Relaxed structures: WTiMo2Te8

In WTiMo2Te8, one Te atom in 24 (site 1 of 4) was replaced by P, Sb or I. All runs used one cell of 36 atoms, in which the atoms and the lattice relaxed.

WTiMo2Te8 (P-6m2), relaxed in r2SCAN+rVV10 (our DFT code):
{"group": "P-6m2", "cell": {"a": 3.586, "c": 28.252}, "sites": [["Mo", "2i", "2/3", "1/3", 0.2505], ["Te", "2g", 0, 0, 0.1875], ["Te", "2g", 0, 0, 0.3134], ["Te", "2i", "2/3", "1/3", 0.0642], ["Te", "2i", "2/3", "1/3", 0.4369], ["Ti", "1a", 0, 0, 0], ["W", "1b", 0, 0, 0.5]]}

WTiMo2Te8 (P-6m2), relaxed in rVV10 (our DFT code):
{"group": "P-6m2", "cell": {"a": 3.639, "c": 28.273}, "sites": [["Mo", "2i", "2/3", "1/3", 0.2501], ["Te", "2g", 0, 0, 0.1861], ["Te", "2g", 0, 0, 0.3141], ["Te", "2i", "2/3", "1/3", 0.0649], ["Te", "2i", "2/3", "1/3", 0.4358], ["Ti", "1a", 0, 0, 0], ["W", "1b", 0, 0, 0.5]]}

WTiMo2Te8 (P-6m2), relaxed in BEEF-vdW (VASP):
{"group": "P-6m2", "cell": {"a": 3.611, "c": 29.118}, "sites": [["Mo", "2i", "2/3", "1/3", 0.2509], ["Te", "2g", 0, 0, 0.189], ["Te", "2g", 0, 0, 0.3127], ["Te", "2i", "2/3", "1/3", 0.0631], ["Te", "2i", "2/3", "1/3", 0.438], ["Ti", "1a", 0, 0, 0], ["W", "1b", 0, 0, 0.5]]}

P substituting for Te (site 1 of 4) in WTiMo2Te8 (P-6m2), 1 in 24, relaxed in r2SCAN+rVV10 (our DFT code):
{"group": "P31m", "cell": {"a": 6.205, "c": 27.929}, "sites": [["Mo", "3c", 0, 0.3176, 0.2456], ["Mo", "3c", 0, 0.3333, 0.7509], ["P", "1a", 0, 0, 0.1968], ["Te", "1a", 0, 0, 0.3134], ["Te", "1a", 0, 0, 0.6872], ["Te", "1a", 0, 0, 0.8146], ["Te", "2b", "1/3", "2/3", 0.1837], ["Te", "2b", "1/3", "2/3", 0.3084], ["Te", "2b", "1/3", "2/3", 0.6871], ["Te", "2b", "1/3", "2/3", 0.8146], ["Te", "3c", 0, 0.3315, 0.0674], ["Te", "3c", 0, 0.3332, 0.5625], ["Te", "3c", 0, 0.3338, 0.4348], ["Te", "3c", 0, 0.3342, 0.9379], ["Ti", "1a", 0, 0, 0.0018], ["Ti", "2b", "1/3", "2/3", 0.0029], ["W", "1a", 0, 0, 0.4986], ["W", "2b", "1/3", "2/3", 0.4987]]}

P substituting for Te (site 1 of 4) in WTiMo2Te8 (P-6m2), 1 in 24, relaxed in rVV10 (our DFT code):
{"group": "P31m", "cell": {"a": 6.294, "c": 28.044}, "sites": [["Mo", "3c", 0, 0.3175, 0.2459], ["Mo", "3c", 0, 0.3333, 0.7508], ["P", "1a", 0, 0, 0.1968], ["Te", "1a", 0, 0, 0.3147], ["Te", "1a", 0, 0, 0.6862], ["Te", "1a", 0, 0, 0.8154], ["Te", "2b", "1/3", "2/3", 0.1831], ["Te", "2b", "1/3", "2/3", 0.3096], ["Te", "2b", "1/3", "2/3", 0.6862], ["Te", "2b", "1/3", "2/3", 0.8153], ["Te", "3c", 0, 0.3313, 0.0677], ["Te", "3c", 0, 0.3332, 0.5635], ["Te", "3c", 0, 0.3338, 0.4339], ["Te", "3c", 0, 0.3342, 0.9369], ["Ti", "1a", 0, 0, 0.0013], ["Ti", "2b", "1/3", "2/3", 0.0025], ["W", "1a", 0, 0, 0.4986], ["W", "2b", "1/3", "2/3", 0.4988]]}

P substituting for Te (site 1 of 4) in WTiMo2Te8 (P-6m2), 1 in 24, relaxed in BEEF-vdW (VASP):
{"group": "P31m", "cell": {"a": 6.246, "c": 28.835}, "sites": [["Mo", "3c", 0, 0.3189, 0.2457], ["Mo", "3c", 0, 0.3334, 0.751], ["P", "1a", 0, 0, 0.1988], ["Te", "1a", 0, 0, 0.3121], ["Te", "1a", 0, 0, 0.6885], ["Te", "1a", 0, 0, 0.8135], ["Te", "2b", "1/3", "2/3", 0.1846], ["Te", "2b", "1/3", "2/3", 0.3074], ["Te", "2b", "1/3", "2/3", 0.6885], ["Te", "2b", "1/3", "2/3", 0.8135], ["Te", "3c", 0, 0.332, 0.0659], ["Te", "3c", 0, 0.3332, 0.5614], ["Te", "3c", 0, 0.3337, 0.436], ["Te", "3c", 0, 0.334, 0.9387], ["Ti", "1a", 0, 0, 0.0016], ["Ti", "2b", "1/3", "2/3", 0.0024], ["W", "1a", 0, 0, 0.4986], ["W", "2b", "1/3", "2/3", 0.4988]]}

Sb substituting for Te (site 1 of 4) in WTiMo2Te8 (P-6m2), 1 in 24, relaxed in r2SCAN+rVV10 (our DFT code):
{"group": "P31m", "cell": {"a": 6.232, "c": 27.778}, "sites": [["Mo", "3c", 0, 0.3333, 0.7512], ["Mo", "3c", 0, 0.3409, 0.2485], ["Sb", "1a", 0, 0, 0.1859], ["Te", "1a", 0, 0, 0.3099], ["Te", "1a", 0, 0, 0.6873], ["Te", "1a", 0, 0, 0.815], ["Te", "2b", "1/3", "2/3", 0.1847], ["Te", "2b", "1/3", "2/3", 0.313], ["Te", "2b", "1/3", "2/3", 0.6873], ["Te", "2b", "1/3", "2/3", 0.8149], ["Te", "3c", 0, 0.3316, 0.0673], ["Te", "3c", 0, 0.3329, 0.434], ["Te", "3c", 0, 0.3335, 0.5619], ["Te", "3c", 0, 0.3341, 0.9378], ["Ti", "1a", 0, 0, 0.0018], ["Ti", "2b", "1/3", "2/3", 0.0026], ["W", "1a", 0, 0, 0.4979], ["W", "2b", "1/3", "2/3", 0.4978]]}

Sb substituting for Te (site 1 of 4) in WTiMo2Te8 (P-6m2), 1 in 24, relaxed in rVV10 (our DFT code):
{"group": "P31m", "cell": {"a": 6.324, "c": 27.914}, "sites": [["Mo", "3c", 0, 0.3333, 0.751], ["Mo", "3c", 0, 0.3357, 0.249], ["Sb", "1a", 0, 0, 0.1841], ["Te", "1a", 0, 0, 0.3121], ["Te", "1a", 0, 0, 0.6863], ["Te", "1a", 0, 0, 0.8156], ["Te", "2b", "1/3", "2/3", 0.1848], ["Te", "2b", "1/3", "2/3", 0.3137], ["Te", "2b", "1/3", "2/3", 0.6864], ["Te", "2b", "1/3", "2/3", 0.8156], ["Te", "3c", 0, 0.3318, 0.0671], ["Te", "3c", 0, 0.3331, 0.4336], ["Te", "3c", 0, 0.3334, 0.5632], ["Te", "3c", 0, 0.334, 0.9365], ["Ti", "1a", 0, 0, 0.001], ["Ti", "2b", "1/3", "2/3", 0.0019], ["W", "1a", 0, 0, 0.4983], ["W", "2b", "1/3", "2/3", 0.4983]]}

Sb substituting for Te (site 1 of 4) in WTiMo2Te8 (P-6m2), 1 in 24, relaxed in BEEF-vdW (VASP):
{"group": "P31m", "cell": {"a": 6.267, "c": 28.768}, "sites": [["Mo", "3c", 0, 0.3333, 0.7515], ["Mo", "3c", 0, 0.3377, 0.2479], ["Sb", "1a", 0, 0, 0.1853], ["Te", "1a", 0, 0, 0.3089], ["Te", "1a", 0, 0, 0.6889], ["Te", "1a", 0, 0, 0.8139], ["Te", "2b", "1/3", "2/3", 0.1855], ["Te", "2b", "1/3", "2/3", 0.311], ["Te", "2b", "1/3", "2/3", 0.6889], ["Te", "2b", "1/3", "2/3", 0.8139], ["Te", "3c", 0, 0.3321, 0.0655], ["Te", "3c", 0, 0.3331, 0.4361], ["Te", "3c", 0, 0.3334, 0.5614], ["Te", "3c", 0, 0.3338, 0.9385], ["Ti", "1a", 0, 0, 0.0015], ["Ti", "2b", "1/3", "2/3", 0.0021], ["W", "1a", 0, 0, 0.4988], ["W", "2b", "1/3", "2/3", 0.4987]]}

I substituting for Te (site 1 of 4) in WTiMo2Te8 (P-6m2), 1 in 24, relaxed in r2SCAN+rVV10 (our DFT code):
{"group": "P31m", "cell": {"a": 6.23, "c": 28.054}, "sites": [["I", "1a", 0, 0, 0.1851], ["Mo", "3c", 0, 0.3333, 0.7502], ["Mo", "3c", 0, 0.3389, 0.2489], ["Te", "1a", 0, 0, 0.3113], ["Te", "1a", 0, 0, 0.687], ["Te", "1a", 0, 0, 0.8136], ["Te", "2b", "1/3", "2/3", 0.1855], ["Te", "2b", "1/3", "2/3", 0.3124], ["Te", "2b", "1/3", "2/3", 0.687], ["Te", "2b", "1/3", "2/3", 0.8136], ["Te", "3c", 0, 0.3332, 0.4362], ["Te", "3c", 0, 0.3334, 0.5629], ["Te", "3c", 0, 0.3334, 0.0657], ["Te", "3c", 0, 0.3334, 0.9374], ["Ti", "1a", 0, 0, 0.0012], ["Ti", "2b", "1/3", "2/3", 0.0013], ["W", "1a", 0, 0, 0.4995], ["W", "2b", "1/3", "2/3", 0.4995]]}

I substituting for Te (site 1 of 4) in WTiMo2Te8 (P-6m2), 1 in 24, relaxed in rVV10 (our DFT code):
{"group": "P31m", "cell": {"a": 6.321, "c": 28.147}, "sites": [["I", "1a", 0, 0, 0.184], ["Mo", "3c", 0, 0.3333, 0.7503], ["Mo", "3c", 0, 0.3393, 0.249], ["Te", "1a", 0, 0, 0.3123], ["Te", "1a", 0, 0, 0.6863], ["Te", "1a", 0, 0, 0.8146], ["Te", "2b", "1/3", "2/3", 0.1844], ["Te", "2b", "1/3", "2/3", 0.3135], ["Te", "2b", "1/3", "2/3", 0.6863], ["Te", "2b", "1/3", "2/3", 0.8146], ["Te", "3c", 0, 0.3332, 0.4354], ["Te", "3c", 0, 0.3334, 0.9364], ["Te", "3c", 0, 0.3334, 0.5641], ["Te", "3c", 0, 0.3335, 0.0661], ["Ti", "1a", 0, 0, 0.0008], ["Ti", "2b", "1/3", "2/3", 0.0009], ["W", "1a", 0, 0, 0.4996], ["W", "2b", "1/3", "2/3", 0.4996]]}

I substituting for Te (site 1 of 4) in WTiMo2Te8 (P-6m2), 1 in 24, relaxed in BEEF-vdW (VASP):
{"group": "P31m", "cell": {"a": 6.277, "c": 28.876}, "sites": [["I", "1a", 0, 0, 0.1852], ["Mo", "3c", 0, 0.3333, 0.7507], ["Mo", "3c", 0, 0.3379, 0.2482], ["Te", "1a", 0, 0, 0.3098], ["Te", "1a", 0, 0, 0.6886], ["Te", "1a", 0, 0, 0.813], ["Te", "2b", "1/3", "2/3", 0.1859], ["Te", "2b", "1/3", "2/3", 0.3105], ["Te", "2b", "1/3", "2/3", 0.6886], ["Te", "2b", "1/3", "2/3", 0.813], ["Te", "3c", 0, 0.3333, 0.4371], ["Te", "3c", 0, 0.3334, 0.5618], ["Te", "3c", 0, 0.3334, 0.9387], ["Te", "3c", 0, 0.3334, 0.065], ["Ti", "1a", 0, 0, 0.0016], ["Ti", "2b", "1/3", "2/3", 0.0016], ["W", "1a", 0, 0, 0.4994], ["W", "2b", "1/3", "2/3", 0.4994]]}
